Relaxed structures: Cs2SnCl6

Superlattices of Cs2SnCl6 and Cs2SnBr6 were built with (111) interfaces. Each has n planes of Cl and then n of Br, and n was varied. Each stands free: its atoms and lattice relaxed, so the two kinds of layer share one in-plane lattice. The two pure crystals are given unstrained, in the same structure.

Cs2SnBr3Cl3 (R3m), 1 + 1 superlattice, relaxed in PBEsol (VASP):
{"group": "R3m", "cell": {"a": 7.517, "c": 18.294}, "sites": [["Br", "9b", 0.0049, 0.5025, 0.7475], ["Cl", "9b", 0.1794, 0.3587, 0.5873], ["Cs", "3a", 0, 0, 0.249], ["Cs", "3a", 0, 0, 0.7485], ["Sn", "3a", 0, 0, 0.9981]]}

Cs2SnBr3Cl3 (R-3m), 2 + 2 superlattice, relaxed in PBEsol (VASP):
{"group": "R-3m", "cell": {"a": 7.518, "c": 36.605}, "sites": [["Br", "18h", 0.0052, 0.5026, 0.3769], ["Cl", "18h", 0.0254, 0.5127, 0.8764], ["Cs", "6c", 0, 0, 0.1273], ["Cs", "6c", 0, 0, 0.378], ["Sn", "6c", 0, 0, 0.2487]]}
